Relaxed structures: Cs2Rb2HgBi2

Films of Cs2Rb2HgBi2 with (11-20) faces were cut to different thicknesses. Each has the bulk's composition, and bare surfaces. Indices refer to the conventional cell of the ordered crystal (R-3m). The in-plane lattice was held at the bulk's, and all atoms relaxed.

Cs2Rb2HgBi2 (R-3m), relaxed in r2SCAN+D3(BJ)-ATM:
{"group": "R-3m", "cell": {"a": 6.37, "c": 32.224}, "sites": [["Bi", "6c", 0, 0, 0.0851], ["Cs", "6c", 0, 0, 0.2054], ["Hg", "3a", 0, 0, 0], ["Rb", "6c", 0, 0, 0.3778]]}

The (11-20) surface of Cs2Rb2HgBi2 (R-3m), 6.4 Å film, relaxed in HSE06:
14
Lattice="11.3964 -0.0294 0 -3.6698 10.6272 0 0 0 16.1752" pbc="T T F"
Rb 9.07 1.941 6.303
Cs 3.452 3.11 6.283
Cs 4.275 7.488 6.283
Rb -1.343 8.657 6.303
Bi 6.847 4.793 7.163
Bi 0.88 5.805 7.163
Hg -1.835 5.314 7.349
Hg 0 0 8.826
Bi 2.714 0.492 9.012
Bi 5.012 10.106 9.012
Cs 6.109 2.174 9.892
Rb 0.492 3.343 9.872
Rb 7.235 7.255 9.872
Cs 1.617 8.424 9.892

The (11-20) surface of Cs2Rb2HgBi2 (R-3m), 6.4 Å film, relaxed in PBEsol:
14
Lattice="11.2326 0 0 -3.5902 10.3967 0 0 0 16.1752" pbc="T T F"
Rb 9.01 2.007 6.285
Cs 3.459 3.028 6.326
Cs 4.184 7.369 6.326
Rb -1.368 8.39 6.285
Bi 6.734 4.774 7.217
Bi 0.908 5.623 7.217
Hg -1.795 5.198 7.511
Hg 0 0 8.665
Bi 2.703 0.424 8.959
Bi 4.939 9.973 8.959
Cs 5.979 2.17 9.849
Cs 1.664 8.226 9.849
Rb 0.428 3.191 9.89
Rb 7.215 7.205 9.89

The (11-20) surface of Cs2Rb2HgBi2 (R-3m), 6.4 Å film, relaxed in r2SCAN:
14
Lattice="11.4136 0.0105 0 -3.6384 10.5362 0 0 0 16.1752" pbc="T T F"
Rb 9.265 2.293 6.18
Rb -1.489 8.253 6.18
Cs 3.571 3.035 6.356
Cs 4.204 7.512 6.356
Bi 6.876 5.04 7.332
Bi 0.899 5.507 7.332
Hg -1.819 5.268 7.805
Hg 0 0 8.37
Bi 2.718 0.239 8.843
Bi 5.057 10.308 8.843
Cs 6.024 2.244 9.819
Cs 1.752 8.303 9.819
Rb 0.33 2.985 9.995
Rb 7.445 7.561 9.995

The (11-20) surface of Cs2Rb2HgBi2 (R-3m), 9.5 Å film, relaxed in HSE06:
21
Lattice="11.3964 -0.0294 0 -3.6698 10.6272 0 0 0 19.3504" pbc="T T F"
Cs 3.347 3.141 6.224
Cs 4.38 7.457 6.224
Bi 6.894 4.511 6.481
Hg -1.835 5.314 6.492
Bi 0.832 6.087 6.481
Rb 9.239 1.685 6.739
Rb -1.512 8.913 6.739
Hg 0 0 9.675
Bi 2.633 0.801 9.675
Cs 6.15 2.283 9.675
Rb 0.446 4.101 9.675
Rb 7.281 6.496 9.675
Cs 1.576 8.315 9.675
Bi 5.094 9.797 9.675
Rb 9.239 1.685 12.612
Rb -1.512 8.913 12.612
Bi 6.894 4.511 12.869
Hg -1.835 5.314 12.858
Bi 0.832 6.087 12.869
Cs 3.347 3.141 13.126
Cs 4.38 7.457 13.126

The (11-20) surface of Cs2Rb2HgBi2 (R-3m), 9.5 Å film, relaxed in PBEsol:
21
Lattice="11.2326 0 0 -3.5902 10.3967 0 0 0 19.3504" pbc="T T F"
Cs 3.322 3.068 6.333
Cs 4.32 7.328 6.333
Bi 6.788 4.423 6.534
Bi 0.854 5.974 6.534
Hg -1.795 5.198 6.593
Rb 9.171 1.672 6.789
Rb -1.529 8.725 6.789
Hg 0 0 9.675
Bi 2.617 0.809 9.675
Cs 6.074 2.243 9.675
Rb 0.388 4.011 9.675
Rb 7.254 6.385 9.675
Cs 1.568 8.153 9.675
Bi 5.025 9.588 9.675
Rb 9.171 1.672 12.561
Rb -1.529 8.725 12.561
Bi 6.788 4.423 12.816
Hg -1.795 5.198 12.758
Bi 0.854 5.974 12.816
Cs 3.322 3.068 13.017
Cs 4.32 7.328 13.017

The (11-20) surface of Cs2Rb2HgBi2 (R-3m), 9.5 Å film, relaxed in r2SCAN:
21
Lattice="11.4136 0.0105 0 -3.6384 10.5362 0 0 0 19.3504" pbc="T T F"
Cs 3.404 3.107 6.253
Cs 4.371 7.44 6.253
Bi 6.927 4.516 6.5
Bi 0.848 6.031 6.5
Hg -1.819 5.268 6.564
Rb 9.365 1.735 6.757
Rb -1.59 8.812 6.757
Hg 0 0 9.675
Bi 2.631 0.806 9.675
Cs 6.159 2.276 9.675
Rb 0.38 4.05 9.675
Rb 7.396 6.496 9.675
Cs 1.616 8.271 9.675
Bi 5.145 9.741 9.675
Rb 9.365 1.735 12.593
Rb -1.59 8.812 12.593
Bi 6.927 4.516 12.85
Hg -1.819 5.268 12.786
Bi 0.848 6.031 12.85
Cs 3.404 3.107 13.097
Cs 4.371 7.44 13.097

The (11-20) surface of Cs2Rb2HgBi2 (R-3m), 12.7 Å film, relaxed in HSE06:
28
Lattice="11.3964 -0.0294 0 -3.6698 10.6272 0 0 0 22.5256" pbc="T T F"
Cs 3.347 3.159 6.23
Cs 4.38 7.439 6.23
Rb 9.247 1.688 6.57
Bi 6.897 4.528 6.639
Bi 0.829 6.069 6.639
Rb -1.521 8.91 6.57
Hg -1.835 5.314 6.658
Hg 0 0 9.433
Bi 2.63 0.825 9.396
Bi 5.097 9.773 9.396
Cs 6.246 2.238 9.742
Cs 1.48 8.359 9.742
Rb 0.343 4.034 9.774
Rb 7.383 6.564 9.774
Rb 9.218 1.25 12.751
Cs 3.315 3.046 12.784
Cs 4.411 7.552 12.784
Rb -1.491 9.347 12.751
Bi 6.932 4.459 13.129
Hg -1.835 5.314 13.092
Bi 0.795 6.139 13.129
Hg 0 0 15.867
Bi 2.664 0.756 15.887
Bi 5.063 9.842 15.887
Rb 0.314 3.596 15.956
Rb 7.412 7.002 15.956
Cs 6.214 2.125 16.295
Cs 1.512 8.473 16.295

The (11-20) surface of Cs2Rb2HgBi2 (R-3m), 12.7 Å film, relaxed in PBEsol:
28
Lattice="11.2326 0 0 -3.5902 10.3967 0 0 0 22.5256" pbc="T T F"
Cs 3.326 3.093 6.343
Cs 4.316 7.304 6.343
Rb 9.172 1.68 6.659
Bi 6.789 4.445 6.731
Bi 0.853 5.951 6.731
Rb -1.53 8.717 6.659
Hg -1.795 5.198 6.791
Bi 2.614 0.826 9.439
Bi 5.029 9.57 9.439
Hg 0 0 9.462
Cs 6.15 2.202 9.787
Rb 0.287 3.938 9.817
Rb 7.356 6.459 9.817
Cs 1.492 8.195 9.787
Rb 9.151 1.261 12.709
Cs 3.287 2.996 12.738
Cs 4.355 7.4 12.738
Rb -1.508 9.136 12.709
Bi 6.824 4.372 13.087
Hg -1.795 5.198 13.064
Bi 0.818 6.025 13.087
Hg 0 0 15.735
Bi 2.648 0.753 15.794
Bi 4.994 9.644 15.794
Rb 0.265 3.519 15.866
Rb 7.377 6.878 15.866
Cs 6.111 2.105 16.183
Cs 1.531 8.291 16.183

The (11-20) surface of Cs2Rb2HgBi2 (R-3m), 12.7 Å film, relaxed in r2SCAN:
28
Lattice="11.4136 0.0105 0 -3.6384 10.5362 0 0 0 22.5256" pbc="T T F"
Cs 3.409 3.134 6.255
Cs 4.366 7.413 6.255
Rb 9.389 1.752 6.61
Rb -1.614 8.795 6.61
Bi 6.929 4.538 6.684
Bi 0.846 6.008 6.684
Hg -1.819 5.268 6.764
Hg 0 0 9.447
Bi 2.626 0.827 9.405
Bi 5.149 9.72 9.405
Cs 6.24 2.234 9.764
Rb 0.276 3.978 9.81
Rb 7.499 6.568 9.81
Cs 1.536 8.313 9.764
Rb 9.318 1.3 12.715
Rb -1.543 9.246 12.715
Cs 3.355 3.045 12.762
Cs 4.42 7.502 12.762
Bi 6.968 4.451 13.121
Hg -1.819 5.268 13.079
Bi 0.807 6.095 13.121
Hg 0 0 15.761
Bi 2.665 0.74 15.842
Bi 5.11 9.806 15.842
Rb 0.206 3.527 15.916
Rb 7.57 7.02 15.916
Cs 6.185 2.145 16.271
Cs 1.59 8.402 16.271

The (11-20) surface of Cs2Rb2HgBi2 (R-3m), 15.9 Å film, relaxed in HSE06:
35
Lattice="11.3964 -0.0294 0 -3.6698 10.6272 0 0 0 25.7007" pbc="T T F"
Cs 3.34 3.159 6.2
Cs 4.387 7.438 6.2
Bi 6.902 4.506 6.503
Hg -1.835 5.314 6.499
Bi 0.824 6.092 6.503
Rb 9.244 1.668 6.587
Rb -1.518 8.93 6.587
Hg 0 0 9.508
Bi 2.621 0.837 9.478
Bi 5.106 9.761 9.478
Cs 6.236 2.227 9.642
Rb 0.326 4.058 9.646
Rb 7.4 6.54 9.646
Cs 1.49 8.371 9.642
Rb 9.253 1.263 12.85
Cs 3.243 3.056 12.85
Bi 6.942 4.414 12.85
Hg -1.835 5.314 12.85
Bi 0.784 6.184 12.85
Cs 4.483 7.542 12.85
Rb -1.527 9.335 12.85
Cs 6.236 2.227 16.059
Rb 0.326 4.058 16.055
Rb 7.4 6.54 16.055
Cs 1.49 8.371 16.059
Hg 0 0 16.193
Bi 2.621 0.837 16.223
Bi 5.106 9.761 16.223
Rb 9.244 1.668 19.114
Rb -1.518 8.93 19.114
Bi 6.902 4.506 19.198
Hg -1.835 5.314 19.202
Bi 0.824 6.092 19.198
Cs 3.34 3.159 19.501
Cs 4.387 7.438 19.501

The (11-20) surface of Cs2Rb2HgBi2 (R-3m), 15.9 Å film, relaxed in PBEsol:
35
Lattice="11.2326 0 0 -3.5902 10.3967 0 0 0 25.7007" pbc="T T F"
Cs 3.32 3.086 6.352
Cs 4.322 7.311 6.352
Bi 6.792 4.429 6.623
Bi 0.85 5.968 6.623
Rb 9.17 1.661 6.702
Hg -1.795 5.198 6.666
Rb -1.527 8.736 6.702
Bi 2.609 0.831 9.55
Bi 5.034 9.566 9.55
Hg 0 0 9.569
Cs 6.141 2.196 9.708
Rb 0.274 3.952 9.72
Rb 7.368 6.445 9.72
Cs 1.502 8.201 9.708
Rb 9.183 1.277 12.85
Cs 3.229 2.997 12.85
Bi 6.832 4.336 12.85
Hg -1.795 5.198 12.85
Bi 0.81 6.061 12.85
Cs 4.413 7.4 12.85
Rb -1.541 9.12 12.85
Cs 6.141 2.196 15.993
Rb 0.274 3.952 15.981
Rb 7.368 6.445 15.981
Cs 1.502 8.201 15.993
Hg 0 0 16.132
Bi 2.609 0.831 16.151
Bi 5.034 9.566 16.151
Rb 9.17 1.661 18.999
Hg -1.795 5.198 19.035
Rb -1.527 8.736 18.999
Bi 6.792 4.429 19.078
Bi 0.85 5.968 19.078
Cs 3.32 3.086 19.348
Cs 4.322 7.311 19.348

The (11-20) surface of Cs2Rb2HgBi2 (R-3m), 15.9 Å film, relaxed in r2SCAN:
35
Lattice="11.4136 0.0105 0 -3.6384 10.5362 0 0 0 25.7007" pbc="T T F"
Cs 3.401 3.126 6.238
Cs 4.374 7.421 6.238
Rb 9.379 1.731 6.632
Bi 6.932 4.522 6.551
Hg -1.819 5.268 6.602
Bi 0.844 6.025 6.551
Rb -1.604 8.816 6.632
Hg 0 0 9.533
Bi 2.62 0.834 9.501
Bi 5.155 9.712 9.501
Cs 6.228 2.224 9.659
Rb 0.255 3.994 9.688
Rb 7.52 6.553 9.688
Cs 1.547 8.323 9.659
Rb 9.365 1.31 12.85
Cs 3.297 3.049 12.85
Bi 6.978 4.407 12.85
Hg -1.819 5.268 12.85
Bi 0.797 6.14 12.85
Cs 4.479 7.498 12.85
Rb -1.59 9.236 12.85
Cs 6.228 2.224 16.042
Rb 0.255 3.994 16.013
Rb 7.52 6.553 16.013
Cs 1.547 8.323 16.042
Hg 0 0 16.167
Bi 2.62 0.834 16.2
Bi 5.155 9.712 16.2
Rb 9.379 1.731 19.069
Bi 6.932 4.522 19.15
Hg -1.819 5.268 19.098
Bi 0.844 6.025 19.15
Rb -1.604 8.816 19.069
Cs 3.401 3.126 19.462
Cs 4.374 7.421 19.462

The (11-20) surface of Cs2Rb2HgBi2 (R-3m), 15.9 Å film, relaxed in r2SCAN+D3(BJ)-ATM:
35
Lattice="11.3531 0.03 0 -3.6011 10.4281 0 0 0 25.7007" pbc="T T F"
Cs 3.393 3.08 6.265
Cs 4.359 7.378 6.265
Bi 6.895 4.486 6.589
Hg -1.801 5.214 6.648
Bi 0.857 5.972 6.589
Rb 9.349 1.714 6.664
Rb -1.597 8.744 6.664
Bi 2.614 0.835 9.533
Bi 5.138 9.623 9.533
Hg 0 0 9.573
Cs 6.192 2.215 9.685
Rb 0.244 3.949 9.713
Rb 7.508 6.509 9.713
Cs 1.56 8.243 9.685
Rb 9.338 1.317 12.85
Cs 3.295 3.021 12.85
Bi 6.942 4.376 12.85
Hg -1.801 5.214 12.85
Bi 0.81 6.082 12.85
Cs 4.457 7.437 12.85
Rb -1.586 9.141 12.85
Cs 6.192 2.215 16.016
Rb 0.244 3.949 15.988
Rb 7.508 6.509 15.988
Cs 1.56 8.243 16.016
Hg 0 0 16.128
Bi 2.614 0.835 16.168
Bi 5.138 9.623 16.168
Rb 9.349 1.714 19.036
Rb -1.597 8.744 19.036
Bi 6.895 4.486 19.112
Hg -1.801 5.214 19.052
Bi 0.857 5.972 19.112
Cs 3.393 3.08 19.435
Cs 4.359 7.378 19.435
